Relaxed structures: Sn9Si3O16

Biaxial strain was applied to Sn9Si3O16 in the (001) plane. Positive strain is tensile. Indices refer to the conventional cell of the ordered crystal (C222). On the tetragonal axes of the simpler crystal in which Sn and Si aren't told apart, (001) is of the type {001}. The atoms and the rest of the lattice relaxed, so that the only stress is the imposed one.

Sn9Si3O16 (C222), -3% biaxial strain in the (001) plane, relaxed in r2SCAN:
{"group": "C222", "cell": {"a": 11.401, "b": 11.617, "c": 5.799}, "sites": [["O", "4e", 0.1519, 0.5, 0], ["O", "4f", 0.1528, 0.5, 0.5], ["O", "4g", 0, 0.1544, 0], ["O", "4h", 0, 0.1752, 0.5], ["O", "8l", 0.0091, 0.3984, 0.248], ["O", "8l", 0.1115, 0.0106, 0.7771], ["Si", "2a", 0, 0, 0], ["Si", "2b", 0, 0.5, 0], ["Si", "2c", 0, 0.5, 0.5], ["Sn", "2d", 0, 0, 0.5], ["Sn", "8l", 0.1021, 0.2449, 0.7607], ["Sn", "8l", 0.2334, 0.397, 0.2456]]}

Sn9Si3O16 (C222), -3% biaxial strain in the (001) plane, relaxed in PBEsol:
{"group": "C222", "cell": {"a": 11.33, "b": 11.557, "c": 5.82}, "sites": [["O", "4e", 0.1539, 0, 0], ["O", "4f", 0.1529, 0, 0.5], ["O", "4g", 0, 0.3238, 0], ["O", "4h", 0, 0.345, 0.5], ["O", "8l", 0.0101, 0.1024, 0.252], ["O", "8l", 0.1126, 0.4879, 0.7225], ["Si", "2a", 0, 0, 0], ["Si", "2c", 0, 0.5, 0.5], ["Si", "2d", 0, 0, 0.5], ["Sn", "2b", 0, 0.5, 0], ["Sn", "8l", 0.1042, 0.2554, 0.7388], ["Sn", "8l", 0.2334, 0.1052, 0.2546]]}

Sn9Si3O16 (C222), -1.5% biaxial strain in the (001) plane, relaxed in r2SCAN:
{"group": "C222", "cell": {"a": 11.577, "b": 11.797, "c": 5.76}, "sites": [["O", "4e", 0.1509, 0.5, 0], ["O", "4f", 0.1517, 0.5, 0.5], ["O", "4g", 0, 0.1536, 0], ["O", "4h", 0, 0.1742, 0.5], ["O", "8l", 0.0084, 0.3994, 0.248], ["O", "8l", 0.1106, 0.0095, 0.777], ["Si", "2a", 0, 0, 0], ["Si", "2b", 0, 0.5, 0], ["Si", "2c", 0, 0.5, 0.5], ["Sn", "2d", 0, 0, 0.5], ["Sn", "8l", 0.1002, 0.245, 0.7609], ["Sn", "8l", 0.233, 0.3988, 0.2453]]}

Sn9Si3O16 (C222), -1.5% biaxial strain in the (001) plane, relaxed in PBEsol:
{"group": "C222", "cell": {"a": 11.505, "b": 11.736, "c": 5.777}, "sites": [["O", "4e", 0.1527, 0, 0], ["O", "4f", 0.1517, 0, 0.5], ["O", "4g", 0, 0.325, 0], ["O", "4h", 0, 0.3459, 0.5], ["O", "8l", 0.0093, 0.1014, 0.252], ["O", "8l", 0.1118, 0.4891, 0.7227], ["Si", "2a", 0, 0, 0], ["Si", "2c", 0, 0.5, 0.5], ["Si", "2d", 0, 0, 0.5], ["Sn", "2b", 0, 0.5, 0], ["Sn", "8l", 0.1023, 0.2552, 0.7386], ["Sn", "8l", 0.2329, 0.1034, 0.2549]]}

Sn9Si3O16 (C222), +1.5% biaxial strain in the (001) plane, relaxed in r2SCAN:
{"group": "C222", "cell": {"a": 11.93, "b": 12.156, "c": 5.696}, "sites": [["O", "4e", 0.1497, 0, 0], ["O", "4f", 0.149, 0, 0.5], ["O", "4g", 0, 0.3278, 0], ["O", "4h", 0, 0.3476, 0.5], ["O", "8l", 0.0073, 0.0984, 0.2518], ["O", "8l", 0.1083, 0.4921, 0.7231], ["Si", "2a", 0, 0, 0], ["Si", "2c", 0, 0.5, 0.5], ["Si", "2d", 0, 0, 0.5], ["Sn", "2b", 0, 0.5, 0], ["Sn", "8l", 0.0962, 0.2558, 0.7393], ["Sn", "8l", 0.2315, 0.0975, 0.2545]]}

Sn9Si3O16 (C222), +1.5% biaxial strain in the (001) plane, relaxed in PBEsol:
{"group": "C222", "cell": {"a": 11.855, "b": 12.093, "c": 5.709}, "sites": [["O", "4e", 0.1496, 0.5, 0], ["O", "4f", 0.1505, 0.5, 0.5], ["O", "4g", 0, 0.1525, 0], ["O", "4h", 0, 0.1729, 0.5], ["O", "8l", 0.008, 0.4008, 0.2482], ["O", "8l", 0.1096, 0.009, 0.7771], ["Si", "2a", 0, 0, 0], ["Si", "2b", 0, 0.5, 0], ["Si", "2c", 0, 0.5, 0.5], ["Sn", "2d", 0, 0, 0.5], ["Sn", "8l", 0.0984, 0.2441, 0.7611], ["Sn", "8l", 0.2315, 0.4004, 0.2453]]}

Sn9Si3O16 (C222), +3% biaxial strain in the (001) plane, relaxed in r2SCAN:
{"group": "C222", "cell": {"a": 12.106, "b": 12.336, "c": 5.672}, "sites": [["O", "4e", 0.1487, 0, 0], ["O", "4f", 0.1481, 0, 0.5], ["O", "4g", 0, 0.3286, 0], ["O", "4h", 0, 0.3479, 0.5], ["O", "8l", 0.007, 0.0971, 0.2517], ["O", "8l", 0.1069, 0.4926, 0.7231], ["Si", "2a", 0, 0, 0], ["Si", "2c", 0, 0.5, 0.5], ["Si", "2d", 0, 0, 0.5], ["Sn", "2b", 0, 0.5, 0], ["Sn", "8l", 0.0943, 0.2566, 0.7394], ["Sn", "8l", 0.2301, 0.0957, 0.2542]]}

Sn9Si3O16 (C222), +3% biaxial strain in the (001) plane, relaxed in PBEsol:
{"group": "C222", "cell": {"a": 12.03, "b": 12.272, "c": 5.685}, "sites": [["O", "4e", 0.1494, 0, 0], ["O", "4f", 0.1486, 0, 0.5], ["O", "4g", 0, 0.328, 0], ["O", "4h", 0, 0.348, 0.5], ["O", "8l", 0.0077, 0.0981, 0.2518], ["O", "8l", 0.1083, 0.4917, 0.7229], ["Si", "2a", 0, 0, 0], ["Si", "2c", 0, 0.5, 0.5], ["Si", "2d", 0, 0, 0.5], ["Sn", "2b", 0, 0.5, 0], ["Sn", "8l", 0.0963, 0.2566, 0.7389], ["Sn", "8l", 0.2303, 0.0977, 0.2545]]}

Sn9Si3O16 (C222), +3% biaxial strain in the (001) plane, other dimensions held, relaxed in r2SCAN:
{"group": "C222", "cell": {"a": 12.106, "b": 12.336, "c": 5.728}, "sites": [["O", "4e", 0.1483, 0, 0], ["O", "4f", 0.1477, 0, 0.5], ["O", "4g", 0, 0.3288, 0], ["O", "4h", 0, 0.3479, 0.5], ["O", "8l", 0.0072, 0.0971, 0.2519], ["O", "8l", 0.1065, 0.4927, 0.7229], ["Si", "2a", 0, 0, 0], ["Si", "2c", 0, 0.5, 0.5], ["Si", "2d", 0, 0, 0.5], ["Sn", "2b", 0, 0.5, 0], ["Sn", "8l", 0.0936, 0.257, 0.7396], ["Sn", "8l", 0.2295, 0.0951, 0.2543]]}

Sn9Si3O16 (C222), +3% biaxial strain in the (001) plane, other dimensions held, relaxed in PBEsol:
{"group": "C222", "cell": {"a": 12.03, "b": 12.272, "c": 5.74}, "sites": [["O", "4e", 0.149, 0, 0], ["O", "4f", 0.1483, 0, 0.5], ["O", "4g", 0, 0.3282, 0], ["O", "4h", 0, 0.348, 0.5], ["O", "8l", 0.0078, 0.098, 0.2519], ["O", "8l", 0.1079, 0.4918, 0.7228], ["Si", "2a", 0, 0, 0], ["Si", "2c", 0, 0.5, 0.5], ["Si", "2d", 0, 0, 0.5], ["Sn", "2b", 0, 0.5, 0], ["Sn", "8l", 0.0956, 0.257, 0.7391], ["Sn", "8l", 0.2297, 0.0972, 0.2545]]}
